Relaxed structures: P

In a sheet of pure P, one P atom in 48 was replaced by O, As or Te. All runs used one cell of 48 atoms, in which the atoms and the in-plane lattice relaxed.

A sheet of P, relaxed in r2SCAN:
48
Lattice="9.8684 9.2696 0 -9.8684 9.2696 0 0 0 15.1562" pbc="T T F"
P 0 0.205 6.536
P -1.645 3.37 6.536
P 1.645 3.37 6.536
P -3.289 4.84 6.536
P 0 4.84 6.536
P 3.289 4.84 6.536
P -8.224 8.005 6.536
P -4.934 8.005 6.536
P -1.645 8.005 6.536
P 1.645 8.005 6.536
P 4.934 8.005 6.536
P 8.224 8.005 6.536
P -6.579 9.475 6.536
P -3.289 9.475 6.536
P 0 9.475 6.536
P 3.289 9.475 6.536
P 6.579 9.475 6.536
P -4.934 12.64 6.536
P -1.645 12.64 6.536
P 1.645 12.64 6.536
P 4.934 12.64 6.536
P -3.289 14.11 6.536
P 0 14.11 6.536
P 3.289 14.11 6.536
P 0 1.053 8.62
P -1.645 2.523 8.62
P 1.645 2.523 8.62
P -3.289 5.688 8.62
P 0 5.688 8.62
P 3.289 5.688 8.62
P -4.934 7.158 8.62
P -1.645 7.158 8.62
P 1.645 7.158 8.62
P 4.934 7.158 8.62
P -6.579 10.323 8.62
P -3.289 10.323 8.62
P 0 10.323 8.62
P 3.289 10.323 8.62
P 6.579 10.323 8.62
P -4.934 11.792 8.62
P -1.645 11.792 8.62
P 1.645 11.792 8.62
P 4.934 11.792 8.62
P -3.289 14.957 8.62
P 0 14.957 8.62
P 3.289 14.957 8.62
P -1.645 16.427 8.62
P 1.645 16.427 8.62

A sheet of P, relaxed in r2SCAN+D4:
48
Lattice="9.8536 9.1733 0 -9.8536 9.1733 0 0 0 15.1562" pbc="T T F"
P 0 0.21 6.534
P -1.642 3.328 6.534
P 1.642 3.328 6.534
P -3.285 4.797 6.534
P 0 4.797 6.534
P 3.285 4.797 6.534
P -8.211 7.915 6.534
P -4.927 7.915 6.534
P -1.642 7.915 6.534
P 1.642 7.915 6.534
P 4.927 7.915 6.534
P 8.211 7.915 6.534
P -6.569 9.384 6.534
P -3.285 9.384 6.534
P 0 9.384 6.534
P 3.285 9.384 6.534
P 6.569 9.384 6.534
P -4.927 12.502 6.534
P -1.642 12.502 6.534
P 1.642 12.502 6.534
P 4.927 12.502 6.534
P -3.285 13.97 6.534
P 0 13.97 6.534
P 3.285 13.97 6.534
P 0 1.035 8.623
P -1.642 2.504 8.623
P 1.642 2.504 8.623
P -3.285 5.622 8.623
P 0 5.622 8.623
P 3.285 5.622 8.623
P -4.927 7.09 8.623
P -1.642 7.09 8.623
P 1.642 7.09 8.623
P 4.927 7.09 8.623
P -6.569 10.208 8.623
P -3.285 10.208 8.623
P 0 10.208 8.623
P 3.285 10.208 8.623
P 6.569 10.208 8.623
P -4.927 11.677 8.623
P -1.642 11.677 8.623
P 1.642 11.677 8.623
P 4.927 11.677 8.623
P -3.285 14.795 8.623
P 0 14.795 8.623
P 3.285 14.795 8.623
P -1.642 16.264 8.623
P 1.642 16.264 8.623

A sheet of P, relaxed in HISS:
48
Lattice="9.822 9.1333 0 -9.822 9.1333 0 0 0 15.1562" pbc="T T F"
P 0 0.204 6.55
P -1.637 3.319 6.55
P 1.637 3.319 6.55
P -3.274 4.771 6.55
P 0 4.771 6.55
P 3.274 4.771 6.55
P -8.185 7.886 6.55
P -4.911 7.886 6.55
P -1.637 7.886 6.55
P 1.637 7.886 6.55
P 4.911 7.886 6.55
P 8.185 7.886 6.55
P -6.548 9.337 6.55
P -3.274 9.337 6.55
P 0 9.337 6.55
P 3.274 9.337 6.55
P 6.548 9.337 6.55
P -4.911 12.453 6.55
P -1.637 12.453 6.55
P 1.637 12.453 6.55
P 4.911 12.453 6.55
P -3.274 13.904 6.55
P 0 13.904 6.55
P 3.274 13.904 6.55
P 0 1.036 8.607
P -1.637 2.487 8.607
P 1.637 2.487 8.607
P -3.274 5.603 8.607
P 0 5.603 8.607
P 3.274 5.603 8.607
P -4.911 7.054 8.607
P -1.637 7.054 8.607
P 1.637 7.054 8.607
P 4.911 7.054 8.607
P -6.548 10.169 8.607
P -3.274 10.169 8.607
P 0 10.169 8.607
P 3.274 10.169 8.607
P 6.548 10.169 8.607
P -4.911 11.621 8.607
P -1.637 11.621 8.607
P 1.637 11.621 8.607
P 4.911 11.621 8.607
P -3.274 14.736 8.607
P 0 14.736 8.607
P 3.274 14.736 8.607
P -1.637 16.187 8.607
P 1.637 16.187 8.607

A sheet of P, relaxed in HSE06:
48
Lattice="9.8489 9.1683 0 -9.8489 9.1683 0 0 0 15.1562" pbc="T T F"
P 0 0.211 6.539
P -1.641 3.325 6.539
P 1.641 3.325 6.539
P -3.283 4.796 6.539
P 0 4.796 6.539
P 3.283 4.796 6.539
P -8.207 7.909 6.539
P -4.924 7.909 6.539
P -1.641 7.909 6.539
P 1.641 7.909 6.539
P 4.924 7.909 6.539
P 8.207 7.909 6.539
P -6.566 9.38 6.539
P -3.283 9.38 6.539
P 0 9.38 6.539
P 3.283 9.38 6.539
P 6.566 9.38 6.539
P -4.924 12.494 6.539
P -1.641 12.494 6.539
P 1.641 12.494 6.539
P 4.924 12.494 6.539
P -3.283 13.964 6.539
P 0 13.964 6.539
P 3.283 13.964 6.539
P 0 1.033 8.617
P -1.641 2.504 8.617
P 1.641 2.504 8.617
P -3.283 5.617 8.617
P 0 5.617 8.617
P 3.283 5.617 8.617
P -4.924 7.088 8.617
P -1.641 7.088 8.617
P 1.641 7.088 8.617
P 4.924 7.088 8.617
P -6.566 10.202 8.617
P -3.283 10.202 8.617
P 0 10.202 8.617
P 3.283 10.202 8.617
P 6.566 10.202 8.617
P -4.924 11.672 8.617
P -1.641 11.672 8.617
P 1.641 11.672 8.617
P 4.924 11.672 8.617
P -3.283 14.786 8.617
P 0 14.786 8.617
P 3.283 14.786 8.617
P -1.641 16.256 8.617
P 1.641 16.256 8.617

O substituting for P in a sheet of P, 1 in 48, relaxed in r2SCAN:
48
Lattice="9.757 9.3107 0 -9.757 9.3107 0 0 0 15.1562" pbc="T T F"
P 0 18.485 6.126
P -1.582 3.456 6.477
P 1.582 3.456 6.477
P 0 4.987 6.468
P -8.118 7.843 6.455
P 8.118 7.843 6.455
P -4.908 8.049 6.545
P 4.908 8.049 6.545
P -6.608 9.446 6.452
P 6.608 9.446 6.452
P -3.262 4.87 6.553
P 3.262 4.87 6.553
P -1.643 8.107 6.564
P 1.643 8.107 6.564
P -3.305 9.548 6.585
P 3.305 9.548 6.585
P 0 9.569 6.607
P -1.648 12.63 6.609
P 1.648 12.63 6.609
P -4.92 12.66 6.572
P 4.92 12.66 6.572
P -3.266 14.109 6.599
P 0 14.085 6.617
P 3.266 14.109 6.599
O 0 1.852 8.489
P -6.75 10.349 8.522
P 6.75 10.349 8.522
P -1.47 2.674 8.584
P 1.47 2.674 8.584
P -3.253 5.738 8.64
P 3.253 5.738 8.64
P 0 5.77 8.582
P -4.897 7.197 8.631
P -1.641 7.226 8.632
P 1.641 7.226 8.632
P 4.897 7.197 8.631
P -5.048 11.786 8.643
P 5.048 11.786 8.643
P -1.615 16.445 8.611
P 1.615 16.445 8.611
P -3.351 10.342 8.684
P 3.351 10.342 8.684
P 0 10.352 8.716
P -1.678 11.809 8.704
P 1.678 11.809 8.704
P -3.266 14.994 8.668
P 0 14.972 8.682
P 3.266 14.994 8.668

O substituting for P in a sheet of P, 1 in 48, relaxed in PBEsol:
48
Lattice="9.7483 8.8409 0 -9.7483 8.8409 0 0 0 15.1562" pbc="T T F"
P 0 17.56 6.109
P -1.568 3.247 6.445
P 1.568 3.247 6.445
P 0 4.805 6.447
P -6.616 8.982 6.437
P 6.616 8.982 6.437
P -3.249 4.674 6.546
P 3.249 4.674 6.546
P -4.898 7.591 6.52
P 4.898 7.591 6.52
P -1.643 7.657 6.52
P 1.643 7.657 6.52
P -4.925 11.981 6.548
P 4.925 11.981 6.548
P -1.617 16.21 6.496
P 1.617 16.21 6.496
P -3.304 9.117 6.554
P 0 9.136 6.572
P 3.304 9.117 6.554
P -1.648 11.959 6.565
P 1.648 11.959 6.565
P -3.271 13.45 6.578
P 0 13.43 6.598
P 3.271 13.45 6.578
P -6.747 9.78 8.533
P 6.747 9.78 8.533
O 0 1.772 8.598
P -1.478 2.598 8.584
P 1.478 2.598 8.584
P 0 5.442 8.599
P -4.895 6.882 8.647
P -1.635 6.921 8.636
P 1.635 6.921 8.636
P 4.895 6.882 8.647
P -3.244 5.417 8.67
P 3.244 5.417 8.67
P -3.34 9.776 8.688
P 0 9.797 8.715
P 3.34 9.776 8.688
P -5.045 11.226 8.652
P 5.045 11.226 8.652
P -1.676 11.267 8.701
P 1.676 11.267 8.701
P 0 14.129 8.725
P -3.272 14.182 8.696
P 3.272 14.182 8.696
P -1.605 15.633 8.677
P 1.605 15.633 8.677

O substituting for P in a sheet of P, 1 in 48, relaxed in r2SCAN+D4:
48
Lattice="9.7482 9.196 0 -9.7482 9.196 0 0 0 15.1562" pbc="T T F"
P 0 18.273 6.109
P -1.576 3.397 6.481
P 1.576 3.397 6.481
P 0 4.928 6.466
P -8.117 7.745 6.459
P 8.117 7.745 6.459
P -4.895 7.937 6.537
P 4.895 7.937 6.537
P -6.594 9.334 6.454
P 6.594 9.334 6.454
P -3.25 4.814 6.555
P 3.25 4.814 6.555
P -1.639 7.993 6.552
P 1.639 7.993 6.552
P -3.294 9.439 6.576
P 3.294 9.439 6.576
P 0 9.458 6.6
P -4.915 12.501 6.574
P -1.641 12.475 6.602
P 1.641 12.475 6.602
P 4.915 12.501 6.574
P 0 13.931 6.603
P -3.261 13.95 6.597
P 3.261 13.95 6.597
O 0 1.811 8.504
P -6.742 10.209 8.527
P 6.742 10.209 8.527
P -1.466 2.639 8.591
P 1.466 2.639 8.591
P -3.252 5.659 8.643
P 0 5.681 8.591
P 3.252 5.659 8.643
P -4.898 7.112 8.631
P -1.634 7.141 8.631
P 1.634 7.141 8.631
P 4.898 7.112 8.631
P -5.043 11.648 8.649
P 5.043 11.648 8.649
P -1.608 16.256 8.615
P 1.608 16.256 8.615
P -3.34 10.212 8.682
P 0 10.225 8.713
P 3.34 10.212 8.682
P -1.672 11.684 8.709
P 1.672 11.684 8.709
P -3.255 14.803 8.675
P 0 14.778 8.689
P 3.255 14.803 8.675

As substituting for P in a sheet of P, 1 in 48, relaxed in r2SCAN:
48
Lattice="9.8893 9.2795 0 -9.8893 9.2795 0 0 0 15.1562" pbc="T T F"
P -3.295 4.838 6.536
P 3.295 4.838 6.536
P -8.235 8.018 6.525
P -4.951 8.023 6.531
P -1.648 8.003 6.522
P 1.648 8.003 6.522
P 4.951 8.023 6.531
P 8.235 8.018 6.525
P -6.594 9.497 6.544
P -3.291 9.478 6.522
P 0 9.473 6.514
P 3.291 9.478 6.522
P 6.594 9.497 6.544
P -4.94 12.653 6.528
P -1.648 12.658 6.513
P 1.648 12.658 6.513
P 4.94 12.653 6.528
P -3.298 14.127 6.52
P 0 14.127 6.511
P 3.298 14.127 6.52
P 0 0.195 6.561
P -1.652 3.36 6.585
P 1.652 3.36 6.585
P 0 4.824 6.562
P -3.301 5.7 8.615
P 0 5.701 8.63
P 3.301 5.7 8.615
P -4.948 7.167 8.611
P -1.651 7.167 8.611
P 1.651 7.167 8.611
P 4.948 7.167 8.611
P -6.563 10.348 8.633
P -3.277 10.332 8.601
P 0 10.333 8.593
P 3.277 10.332 8.601
P 6.563 10.348 8.633
P -4.914 11.803 8.61
P -1.639 11.804 8.594
P 1.639 11.804 8.594
P 4.914 11.803 8.61
P -3.3 14.968 8.607
P 0 14.969 8.596
P 3.3 14.968 8.607
P -1.651 16.433 8.599
P 1.651 16.433 8.599
P -1.722 2.576 8.686
P 1.722 2.576 8.686
As 0 1.004 8.796

As substituting for P in a sheet of P, 1 in 48, relaxed in PBEsol:
48
Lattice="9.8746 8.8719 0 -9.8746 8.8719 0 0 0 15.1562" pbc="T T F"
P 0 4.648 6.541
P -3.292 4.664 6.518
P 3.292 4.664 6.518
P -8.223 7.632 6.504
P -4.945 7.631 6.516
P -1.645 7.604 6.51
P 1.645 7.604 6.51
P 4.945 7.631 6.516
P 8.223 7.632 6.504
P -6.583 9.124 6.529
P -3.284 9.097 6.508
P 0 9.089 6.5
P 3.284 9.097 6.508
P 6.583 9.124 6.529
P -4.93 12.058 6.508
P -1.645 12.065 6.495
P 1.645 12.065 6.495
P 4.93 12.058 6.508
P -3.292 13.548 6.506
P 0 13.549 6.497
P 3.292 13.548 6.506
P 0 0.234 6.552
P -1.651 3.169 6.567
P 1.651 3.169 6.567
P -3.3 5.406 8.632
P 0 5.401 8.645
P 3.3 5.406 8.632
P -4.941 6.892 8.629
P -1.649 6.884 8.63
P 1.649 6.884 8.63
P 4.941 6.892 8.629
P -3.271 9.839 8.619
P 0 9.839 8.61
P 3.271 9.839 8.619
P -6.553 9.858 8.65
P 6.553 9.858 8.65
P -4.904 11.325 8.623
P -1.635 11.325 8.609
P 1.635 11.325 8.609
P 4.904 11.325 8.623
P -3.295 14.271 8.625
P 0 14.276 8.614
P 3.295 14.271 8.625
P -1.65 15.753 8.61
P 1.65 15.753 8.61
P -1.721 2.511 8.699
P 1.721 2.511 8.699
As 0 0.922 8.819

As substituting for P in a sheet of P, 1 in 48, relaxed in r2SCAN+D4:
48
Lattice="9.8744 9.1827 0 -9.8744 9.1827 0 0 0 15.1562" pbc="T T F"
P -3.29 4.794 6.533
P 3.29 4.794 6.533
P -8.222 7.928 6.521
P -4.943 7.932 6.529
P -1.645 7.912 6.52
P 1.645 7.912 6.52
P 4.943 7.932 6.529
P 8.222 7.928 6.521
P -6.584 9.405 6.542
P -3.286 9.386 6.52
P 0 9.38 6.512
P 3.286 9.386 6.52
P 6.584 9.405 6.542
P -4.933 12.514 6.525
P -1.646 12.519 6.51
P 1.646 12.519 6.51
P 4.933 12.514 6.525
P -3.293 13.987 6.518
P 0 13.987 6.509
P 3.293 13.987 6.518
P 0 0.201 6.559
P -1.649 3.318 6.582
P 1.649 3.318 6.582
P 0 4.781 6.559
P -3.297 5.634 8.617
P 0 5.633 8.632
P 3.297 5.634 8.617
P -4.941 7.1 8.614
P -1.649 7.099 8.614
P 1.649 7.099 8.614
P 4.941 7.1 8.614
P -6.554 10.234 8.636
P -3.272 10.218 8.604
P 0 10.219 8.596
P 3.272 10.218 8.604
P 6.554 10.234 8.636
P -4.907 11.687 8.613
P -1.636 11.688 8.597
P 1.636 11.688 8.597
P 4.907 11.687 8.613
P -3.295 14.805 8.61
P 0 14.806 8.599
P 3.295 14.805 8.61
P -1.649 16.269 8.601
P 1.649 16.269 8.601
P -1.718 2.557 8.687
P 1.718 2.557 8.687
As 0 0.985 8.799

As substituting for P in a sheet of P, 1 in 48, relaxed in HISS:
48
Lattice="9.8417 9.1446 0 -9.8417 9.1446 0 0 0 15.1562" pbc="T T F"
P -3.279 4.772 6.55
P 3.279 4.772 6.55
P -8.195 7.898 6.539
P -4.927 7.903 6.546
P -1.64 7.884 6.538
P 1.64 7.884 6.538
P 4.927 7.903 6.546
P 8.195 7.898 6.539
P -3.275 9.341 6.535
P 0 9.335 6.527
P 3.275 9.341 6.535
P -4.917 12.47 6.54
P -1.641 12.474 6.525
P 1.641 12.474 6.525
P 4.917 12.47 6.54
P -3.282 13.924 6.535
P 0 13.924 6.526
P 3.282 13.924 6.535
P 0 0.192 6.576
P -1.644 3.312 6.596
P 1.644 3.312 6.596
P 0 4.757 6.575
P -6.562 9.359 6.557
P 6.562 9.359 6.557
P -3.286 5.616 8.602
P 0 5.616 8.618
P 3.286 5.616 8.602
P -4.925 7.065 8.6
P -1.643 7.064 8.6
P 1.643 7.064 8.6
P 4.925 7.065 8.6
P -6.532 10.195 8.617
P -3.262 10.181 8.587
P 0 10.182 8.579
P 3.262 10.181 8.587
P 6.532 10.195 8.617
P -4.892 11.634 8.596
P -1.631 11.634 8.58
P 1.631 11.634 8.58
P 4.892 11.634 8.596
P -3.284 14.749 8.595
P 0 14.749 8.584
P 3.284 14.749 8.595
P -1.643 16.195 8.587
P 1.643 16.195 8.587
P -1.711 2.539 8.669
P 1.711 2.539 8.669
As 0 0.987 8.78

As substituting for P in a sheet of P, 1 in 48, relaxed in HSE06:
48
Lattice="9.8696 9.1787 0 -9.8696 9.1787 0 0 0 15.1562" pbc="T T F"
P -3.288 4.794 6.539
P 3.288 4.794 6.539
P -8.218 7.922 6.526
P -4.941 7.927 6.534
P -1.644 7.906 6.526
P 1.644 7.906 6.526
P 4.941 7.927 6.534
P 8.218 7.922 6.526
P -6.581 9.402 6.547
P -3.284 9.382 6.524
P 0 9.377 6.516
P 3.284 9.382 6.524
P 6.581 9.402 6.547
P -4.93 12.508 6.53
P -1.645 12.514 6.514
P 1.645 12.514 6.514
P 4.93 12.508 6.53
P -3.291 13.982 6.524
P 0 13.983 6.514
P 3.291 13.982 6.524
P 0 0.2 6.566
P -1.649 3.316 6.587
P 1.649 3.316 6.587
P 0 4.78 6.565
P -3.295 5.63 8.613
P 0 5.63 8.628
P 3.295 5.63 8.613
P -4.938 7.098 8.609
P -1.648 7.097 8.61
P 1.648 7.097 8.61
P 4.938 7.098 8.609
P -6.55 10.227 8.63
P -3.27 10.212 8.598
P 0 10.213 8.589
P 3.27 10.212 8.598
P 6.55 10.227 8.63
P -4.904 11.683 8.607
P -1.635 11.684 8.59
P 1.635 11.684 8.59
P 4.904 11.683 8.607
P -3.294 14.798 8.605
P 0 14.798 8.594
P 3.294 14.798 8.605
P -1.648 16.263 8.596
P 1.648 16.263 8.596
P -1.718 2.556 8.682
P 1.718 2.556 8.682
As 0 0.984 8.794

Te substituting for P in a sheet of P, 1 in 48, relaxed in r2SCAN:
48
Lattice="9.8899 9.2464 0 -9.8899 9.2464 0 0 0 15.1562" pbc="T T F"
P 0 0.101 6.307
P -8.232 7.953 6.439
P 8.232 7.953 6.439
P -4.963 8.015 6.509
P -1.646 7.96 6.501
P 1.646 7.96 6.501
P 4.963 8.015 6.509
P -3.281 9.445 6.5
P 0 9.43 6.482
P 3.281 9.445 6.5
P -6.621 9.48 6.524
P 6.621 9.48 6.524
P -4.931 12.595 6.534
P -1.648 12.617 6.486
P 1.648 12.617 6.486
P 4.931 12.595 6.534
P -3.3 14.081 6.507
P 0 14.081 6.482
P 3.3 14.081 6.507
P -3.283 4.788 6.556
P 0 4.78 6.608
P 3.283 4.788 6.556
P -1.639 3.309 6.662
P 1.639 3.309 6.662
P -3.312 5.698 8.623
P 3.312 5.698 8.623
P -4.958 7.161 8.589
P -1.657 7.158 8.609
P 1.657 7.158 8.609
P 4.958 7.161 8.589
P -6.539 10.292 8.644
P -3.247 10.278 8.587
P 0 10.294 8.57
P 3.247 10.278 8.587
P 6.539 10.292 8.644
P -4.883 11.737 8.613
P 4.883 11.737 8.613
P -1.629 11.763 8.578
P 1.629 11.763 8.578
P -3.289 14.929 8.597
P 0 14.923 8.587
P 3.289 14.929 8.597
P -1.637 16.389 8.554
P 1.637 16.389 8.554
P 0 5.698 8.663
P -1.854 2.663 8.815
P 1.854 2.663 8.815
Te 0 1.038 9.194

Te substituting for P in a sheet of P, 1 in 48, relaxed in PBEsol:
48
Lattice="9.8889 8.7585 0 -9.8889 8.7585 0 0 0 15.1562" pbc="T T F"
P 0 0.196 6.347
P -8.24 7.522 6.431
P 8.24 7.522 6.431
P -3.284 4.564 6.533
P 3.284 4.564 6.533
P -4.953 7.548 6.49
P -1.641 7.484 6.486
P 1.641 7.484 6.486
P 4.953 7.548 6.49
P -6.606 9.036 6.506
P -3.269 8.989 6.485
P 0 8.969 6.469
P 3.269 8.989 6.485
P 6.606 9.036 6.506
P -4.918 11.884 6.513
P -1.641 11.921 6.477
P 1.641 11.921 6.477
P 4.918 11.884 6.513
P -3.294 13.393 6.489
P 0 13.403 6.473
P 3.294 13.393 6.489
P -1.64 3.067 6.625
P 1.64 3.067 6.625
P 0 4.553 6.563
P -3.311 5.341 8.645
P 3.311 5.341 8.645
P -4.947 6.832 8.611
P -1.65 6.804 8.63
P 1.65 6.804 8.63
P 4.947 6.832 8.611
P -3.239 9.689 8.613
P 0 9.706 8.598
P 3.239 9.689 8.613
P -4.874 11.164 8.633
P -1.625 11.19 8.61
P 1.625 11.19 8.61
P 4.874 11.164 8.633
P -3.29 14.111 8.62
P 0 14.113 8.617
P 3.29 14.111 8.62
P -1.64 15.587 8.574
P 1.64 15.587 8.574
P 0 5.324 8.669
P -6.529 9.704 8.662
P 6.529 9.704 8.662
P -1.836 2.554 8.803
P 1.836 2.554 8.803
Te 0 0.878 9.141

Te substituting for P in a sheet of P, 1 in 48, relaxed in r2SCAN+D4:
48
Lattice="9.8775 9.1365 0 -9.8775 9.1365 0 0 0 15.1562" pbc="T T F"
P 0 0.118 6.307
P -8.223 7.856 6.44
P 8.223 7.856 6.44
P -4.955 7.912 6.505
P -1.643 7.855 6.499
P 1.643 7.855 6.499
P 4.955 7.912 6.505
P -3.275 9.34 6.497
P 0 9.325 6.48
P 3.275 9.34 6.497
P -6.61 9.376 6.521
P 6.61 9.376 6.521
P -4.924 12.437 6.53
P 4.924 12.437 6.53
P -1.645 12.462 6.484
P 1.645 12.462 6.484
P -3.296 13.923 6.502
P 0 13.926 6.479
P 3.296 13.923 6.502
P -3.278 4.736 6.554
P 0 4.728 6.602
P 3.278 4.736 6.554
P -1.636 3.257 6.655
P 1.636 3.257 6.655
P -3.308 5.622 8.628
P 3.308 5.622 8.628
P -4.95 7.085 8.592
P -1.653 7.077 8.613
P 1.653 7.077 8.613
P 4.95 7.085 8.592
P -3.242 10.148 8.592
P 3.242 10.148 8.592
P -6.53 10.162 8.646
P 0 10.165 8.574
P 6.53 10.162 8.646
P -4.876 11.606 8.617
P -1.626 11.633 8.583
P 1.626 11.633 8.583
P 4.876 11.606 8.617
P -3.285 14.747 8.599
P 0 14.741 8.591
P 3.285 14.747 8.599
P -1.635 16.205 8.56
P 1.635 16.205 8.56
P 0 5.618 8.666
P -1.846 2.635 8.811
P 1.846 2.635 8.811
Te 0 1.005 9.191

Te substituting for P in a sheet of P, 1 in 48, relaxed in HSE06:
48
Lattice="9.8731 9.1418 0 -9.8731 9.1418 0 0 0 15.1562" pbc="T T F"
P 0 0.102 6.307
P -8.216 7.851 6.442
P 8.216 7.851 6.442
P -4.955 7.917 6.51
P -1.643 7.861 6.506
P 1.643 7.861 6.506
P 4.955 7.917 6.51
P -3.276 9.347 6.502
P 0 9.332 6.487
P 3.276 9.347 6.502
P -6.612 9.38 6.526
P 6.612 9.38 6.526
P -4.924 12.444 6.538
P 4.924 12.444 6.538
P -1.646 12.467 6.491
P 1.646 12.467 6.491
P -3.296 13.931 6.512
P 0 13.932 6.487
P 3.296 13.931 6.512
P -3.278 4.743 6.561
P 0 4.734 6.612
P 3.278 4.743 6.561
P -1.637 3.262 6.666
P 1.637 3.262 6.666
P -3.307 5.626 8.622
P 3.307 5.626 8.622
P -4.95 7.09 8.586
P -1.654 7.085 8.606
P 1.654 7.085 8.606
P 4.95 7.09 8.586
P -6.531 10.164 8.638
P -3.242 10.153 8.585
P 0 10.169 8.567
P 3.242 10.153 8.585
P 6.531 10.164 8.638
P -4.878 11.611 8.612
P -1.627 11.64 8.575
P 1.627 11.64 8.575
P 4.878 11.611 8.612
P 0 14.747 8.581
P -3.284 14.754 8.596
P 3.284 14.754 8.596
P -1.634 16.214 8.551
P 1.634 16.214 8.551
P 0 5.625 8.66
P -1.848 2.64 8.808
P 1.848 2.64 8.808
Te 0 1.023 9.18
